Relaxed structures: Mg6GaSn

One point defect at a time was put into Mg6GaSn: Ga-on-Mg antisite (next to 4 Ga and 8 Mg); C interstitial. The perfect cell has 32 atoms. Its lattice was held, and the atoms relaxed.

Mg6GaSn (P4/mmm), relaxed in r2SCAN (our DFT code):
{"group": "P4/mmm", "cell": {"a": 4.398, "c": 8.732}, "sites": [["Ga", "1c", 0.5, 0.5, 0], ["Mg", "1a", 0, 0, 0], ["Mg", "1b", 0, 0, 0.5], ["Mg", "4i", 0, 0.5, 0.2399], ["Sn", "1d", 0.5, 0.5, 0.5]]}

Mg6GaSn (P4/mmm), relaxed in PBEsol (VASP):
{"group": "P4/mmm", "cell": {"a": 4.402, "c": 8.682}, "sites": [["Ga", "1c", 0.5, 0.5, 0], ["Mg", "1a", 0, 0, 0], ["Mg", "1b", 0, 0, 0.5], ["Mg", "4i", 0, 0.5, 0.2404], ["Sn", "1d", 0.5, 0.5, 0.5]]}

Mg6GaSn (P4/mmm), relaxed in LDA (our DFT code):
{"group": "P4/mmm", "cell": {"a": 4.344, "c": 8.574}, "sites": [["Ga", "1c", 0.5, 0.5, 0], ["Mg", "1a", 0, 0, 0], ["Mg", "1b", 0, 0, 0.5], ["Mg", "4i", 0, 0.5, 0.2399], ["Sn", "1d", 0.5, 0.5, 0.5]]}

Mg6GaSn (P4/mmm), relaxed in r2SCAN+SOC (our DFT code):
{"group": "P4/mmm", "cell": {"a": 4.398, "c": 8.722}, "sites": [["Ga", "1c", 0.5, 0.5, 0], ["Mg", "1a", 0, 0, 0], ["Mg", "1b", 0, 0, 0.5], ["Mg", "4i", 0, 0.5, 0.2399], ["Sn", "1d", 0.5, 0.5, 0.5]]}

A neutral Ga-on-Mg antisite (next to 4 Ga and 8 Mg) in Mg6GaSn (P4/mmm), 32-atom cell, relaxed in r2SCAN (our DFT code):
{"group": "I4/mmm", "cell": {"a": 8.796, "c": 17.464}, "sites": [["Ga", "2a", 0, 0, 0], ["Ga", "8h", 0.245, 0.245, 0.5], ["Mg", "2b", 0, 0, 0.5], ["Mg", "4c", 0, 0.5, 0], ["Mg", "4d", 0, 0.5, 0.25], ["Mg", "4e", 0, 0, 0.2493], ["Mg", "16n", 0, 0.246, 0.1156], ["Mg", "16n", 0, 0.2508, 0.3787], ["Sn", "8f", 0.25, 0.25, 0.25]]}

A neutral Ga-on-Mg antisite (next to 4 Ga and 8 Mg) in Mg6GaSn (P4/mmm), 32-atom cell, relaxed in PBEsol (VASP):
{"group": "I4/mmm", "cell": {"a": 8.803, "c": 17.363}, "sites": [["Ga", "2a", 0, 0, 0], ["Ga", "8h", 0.2457, 0.2457, 0.5], ["Mg", "2b", 0, 0, 0.5], ["Mg", "4c", 0, 0.5, 0], ["Mg", "4d", 0, 0.5, 0.25], ["Mg", "4e", 0, 0, 0.2492], ["Mg", "16n", 0, 0.2461, 0.1159], ["Mg", "16n", 0, 0.2507, 0.3786], ["Sn", "8f", 0.25, 0.25, 0.25]]}

A neutral Ga-on-Mg antisite (next to 4 Ga and 8 Mg) in Mg6GaSn (P4/mmm), 32-atom cell, relaxed in LDA (our DFT code):
{"group": "I4/mmm", "cell": {"a": 8.688, "c": 17.149}, "sites": [["Ga", "2a", 0, 0, 0], ["Ga", "8h", 0.2453, 0.2453, 0.5], ["Mg", "2b", 0, 0, 0.5], ["Mg", "4c", 0, 0.5, 0], ["Mg", "4d", 0, 0.5, 0.25], ["Mg", "4e", 0, 0, 0.2492], ["Mg", "16n", 0, 0.246, 0.1156], ["Mg", "16n", 0, 0.2508, 0.3788], ["Sn", "8f", 0.25, 0.25, 0.25]]}

A neutral Ga-on-Mg antisite (next to 4 Ga and 8 Mg) in Mg6GaSn (P4/mmm), 32-atom cell, relaxed in r2SCAN+SOC (our DFT code):
{"group": "I4/mmm", "cell": {"a": 8.797, "c": 17.443}, "sites": [["Ga", "2a", 0, 0, 0], ["Ga", "8h", 0.2451, 0.2451, 0.5], ["Mg", "2b", 0, 0, 0.5], ["Mg", "4c", 0, 0.5, 0], ["Mg", "4d", 0, 0.5, 0.25], ["Mg", "4e", 0, 0, 0.2493], ["Mg", "16n", 0, 0.246, 0.1156], ["Mg", "16n", 0, 0.2509, 0.3787], ["Sn", "8f", 0.25, 0.25, 0.25]]}

A neutral C interstitial in Mg6GaSn (P4/mmm), 32-atom cell, relaxed in r2SCAN (our DFT code):
{"group": "I4mm", "cell": {"a": 8.796, "c": 17.464}, "sites": [["C", "2a", 0, 0, 0.3729], ["Ga", "8c", 0.2408, 0.2408, 0.9993], ["Mg", "2a", 0, 0, 0.2497], ["Mg", "2a", 0, 0, 0.4951], ["Mg", "2a", 0, 0, 0.7438], ["Mg", "2a", 0, 0, 0.9984], ["Mg", "4b", 0, 0.5, 0.2468], ["Mg", "4b", 0, 0.5, 0.4952], ["Mg", "8d", 0, 0.2456, 0.3758], ["Mg", "8d", 0, 0.2482, 0.1188], ["Mg", "8d", 0, 0.2495, 0.8758], ["Mg", "8d", 0, 0.2498, 0.6143], ["Sn", "8c", 0.2431, 0.2431, 0.7426]]}

A neutral C interstitial in Mg6GaSn (P4/mmm), 32-atom cell, relaxed in PBEsol (VASP):
{"group": "I4mm", "cell": {"a": 8.803, "c": 17.363}, "sites": [["C", "2a", 0, 0, 0.3731], ["Ga", "8c", 0.2412, 0.2412, 0.9991], ["Mg", "2a", 0, 0, 0.2489], ["Mg", "2a", 0, 0, 0.496], ["Mg", "2a", 0, 0, 0.7446], ["Mg", "2a", 0, 0, 0.9978], ["Mg", "4b", 0, 0.5, 0.2469], ["Mg", "4b", 0, 0.5, 0.4951], ["Mg", "8d", 0, 0.246, 0.3756], ["Mg", "8d", 0, 0.2487, 0.1187], ["Mg", "8d", 0, 0.2499, 0.8756], ["Mg", "8d", 0, 0.2503, 0.6146], ["Sn", "8c", 0.2433, 0.2433, 0.7428]]}

A neutral C interstitial in Mg6GaSn (P4/mmm), 32-atom cell, relaxed in LDA (our DFT code):
{"group": "I4mm", "cell": {"a": 8.688, "c": 17.149}, "sites": [["C", "2a", 0, 0, 0.3731], ["Ga", "8c", 0.2409, 0.2409, 0.9991], ["Mg", "2a", 0, 0, 0.2488], ["Mg", "2a", 0, 0, 0.4962], ["Mg", "2a", 0, 0, 0.7446], ["Mg", "2a", 0, 0, 0.9978], ["Mg", "4b", 0, 0.5, 0.2469], ["Mg", "4b", 0, 0.5, 0.4951], ["Mg", "8d", 0, 0.2464, 0.3758], ["Mg", "8d", 0, 0.2486, 0.1186], ["Mg", "8d", 0, 0.2499, 0.8758], ["Mg", "8d", 0, 0.2503, 0.6143], ["Sn", "8c", 0.2432, 0.2432, 0.7427]]}

A neutral C interstitial in Mg6GaSn (P4/mmm), 32-atom cell, relaxed in r2SCAN+SOC (our DFT code):
{"group": "I4mm", "cell": {"a": 8.797, "c": 17.443}, "sites": [["C", "2a", 0, 0, 0.3729], ["Ga", "8c", 0.2407, 0.2407, 0.9992], ["Mg", "2a", 0, 0, 0.2496], ["Mg", "2a", 0, 0, 0.4951], ["Mg", "2a", 0, 0, 0.7439], ["Mg", "2a", 0, 0, 0.9984], ["Mg", "4b", 0, 0.5, 0.2468], ["Mg", "4b", 0, 0.5, 0.4952], ["Mg", "8d", 0, 0.2455, 0.3758], ["Mg", "8d", 0, 0.2483, 0.1188], ["Mg", "8d", 0, 0.2495, 0.8758], ["Mg", "8d", 0, 0.2497, 0.6142], ["Sn", "8c", 0.2431, 0.2431, 0.7427]]}
